Relaxed structures: Nb2CO

Superlattices of Nb2CO and Nb2NO were built with (0001) interfaces. Each has n planes of C and then n of N, and n was varied. Indices refer to the conventional cell of the ordered crystal (R-3m). On the cubic axes of the simpler crystal in which C and O aren't told apart, (0001) is of the type {111}. Each stands free: its atoms and lattice relaxed, so the two kinds of layer share one in-plane lattice. The two pure crystals are given unstrained, in the same structure.

Nb4CNO2 (R-3m), 2 + 2 superlattice, unstable to distortion according to a learned potential, relaxed in PBEsol (VASP):
{"group": "R-3m", "cell": {"a": 3.193, "c": 60.395}, "sites": [["C", "6c", 0, 0, 0.1243], ["N", "6c", 0, 0, 0.3739], ["Nb", "6c", 0, 0, 0.0583], ["Nb", "6c", 0, 0, 0.1908], ["Nb", "6c", 0, 0, 0.3097], ["Nb", "6c", 0, 0, 0.4397], ["O", "3a", 0, 0, 0], ["O", "3b", 0, 0, 0.5], ["O", "6c", 0, 0, 0.2526]]}

Nb2NO (R-3m), unstable to distortion according to a learned potential, relaxed in PBEsol (VASP):
{"group": "R-3m", "cell": {"a": 3.231, "c": 14.508}, "sites": [["N", "3b", 0, 0, 0.5], ["Nb", "6c", 0, 0, 0.2378], ["O", "3a", 0, 0, 0]]}
